Relaxed structures: CGe2Si5

In CGe2Si5, a fraction x of the Si atoms was replaced by Pb. Every composition used one cell of 8 atoms with 5 of these sites, and the atoms and the lattice relaxed.

CGe2Si5 (I-42m), relaxed in r2SCAN:
{"group": "I-42m", "cell": {"a": 5.221, "c": 10.361}, "sites": [["C", "2b", 0, 0, 0.5], ["Ge", "4d", 0, 0.5, 0.25], ["Si", "2a", 0, 0, 0], ["Si", "8i", 0.214, 0.214, 0.3887]]}

CGe2Pb2Si3 (C2), relaxed in PBEsol:
{"group": "C2", "cell": {"a": 12.19, "b": 5.635, "c": 5.638, "beta": 116.25}, "sites": [["C", "2b", 0, 0.5546, 0.5], ["Ge", "4c", 0.2493, 0.9944, 0.6861], ["Pb", "4c", 0.1209, 0.2831, 0.8441], ["Si", "2a", 0, 0.9531, 0], ["Si", "4c", 0.104, 0.7186, 0.3907]]}

CGe2Pb2Si3 (C2), relaxed in HSE06:
{"group": "C2", "cell": {"a": 12.2, "b": 5.627, "c": 5.63, "beta": 116.04}, "sites": [["C", "2b", 0, 0.5528, 0.5], ["Ge", "4c", 0.2494, 0.9946, 0.6906], ["Pb", "4c", 0.1203, 0.2832, 0.8439], ["Si", "2a", 0, 0.9536, 0], ["Si", "4c", 0.105, 0.719, 0.3916]]}

CGe2Pb3Si2 (Cm), relaxed in PBEsol:
{"group": "Cm", "cell": {"a": 8.186, "b": 8.294, "c": 7.024, "beta": 125.03}, "sites": [["C", "2a", 0.0137, 0.5, 0.9836], ["Ge", "4b", 0.0136, 0.2837, 0.5227], ["Pb", "2a", 0.1562, 0, 0.7544], ["Pb", "4b", 0.1191, 0.2746, 0.2244], ["Si", "2a", 0.1052, 0.5, 0.7928], ["Si", "2a", 0.4595, 0.5, 0.9749]]}

CGe2Pb3Si2 (Cm), relaxed in HSE06:
{"group": "Cm", "cell": {"a": 8.18, "b": 8.29, "c": 7.013, "beta": 124.85}, "sites": [["C", "2a", 0.0148, 0.5, 0.9829], ["Ge", "4b", 0.0104, 0.2811, 0.5211], ["Pb", "2a", 0.1577, 0, 0.7548], ["Pb", "4b", 0.1177, 0.2756, 0.2251], ["Si", "2a", 0.1074, 0.5, 0.7909], ["Si", "2a", 0.4639, 0.5, 0.9789]]}

CGe2Pb3Si2 (Cm), relaxed in HISS:
{"group": "Cm", "cell": {"a": 8.119, "b": 8.221, "c": 6.955, "beta": 124.82}, "sites": [["C", "2a", 0.0147, 0.5, 0.9828], ["Ge", "4b", 0.0092, 0.2793, 0.52], ["Pb", "2a", 0.1585, 0, 0.7561], ["Pb", "4b", 0.1175, 0.2759, 0.2258], ["Si", "2a", 0.1074, 0.5, 0.789], ["Si", "2a", 0.466, 0.5, 0.9806]]}

CGe2Pb4Si (I-42m), relaxed in PBEsol:
{"group": "I-42m", "cell": {"a": 6.037, "c": 12.024}, "sites": [["C", "2b", 0, 0, 0.5], ["Ge", "4d", 0, 0.5, 0.25], ["Pb", "8i", 0.222, 0.222, 0.3867], ["Si", "2a", 0, 0, 0]]}

CGe2Pb4Si (I-42m), relaxed in HSE06:
{"group": "I-42m", "cell": {"a": 6.038, "c": 12.016}, "sites": [["C", "2b", 0, 0, 0.5], ["Ge", "4d", 0, 0.5, 0.25], ["Pb", "8i", 0.222, 0.222, 0.3864], ["Si", "2a", 0, 0, 0]]}

CGe2Pb5 (I-42m), relaxed in PBEsol:
{"group": "I-42m", "cell": {"a": 6.313, "c": 11.927}, "sites": [["C", "2b", 0, 0, 0.5], ["Ge", "4d", 0, 0.5, 0.25], ["Pb", "2a", 0, 0, 0], ["Pb", "8i", 0.2052, 0.2052, 0.3814]]}

CGe2Pb5 (I-42m), relaxed in HSE06:
{"group": "I-42m", "cell": {"a": 6.3, "c": 12.009}, "sites": [["C", "2b", 0, 0, 0.5], ["Ge", "4d", 0, 0.5, 0.25], ["Pb", "2a", 0, 0, 0], ["Pb", "8i", 0.2057, 0.2057, 0.3815]]}

CGe2Pb5 (I-42m), relaxed in HISS:
{"group": "I-42m", "cell": {"a": 6.234, "c": 11.939}, "sites": [["C", "2b", 0, 0, 0.5], ["Ge", "4d", 0, 0.5, 0.25], ["Pb", "2a", 0, 0, 0], ["Pb", "8i", 0.2061, 0.2061, 0.3814]]}
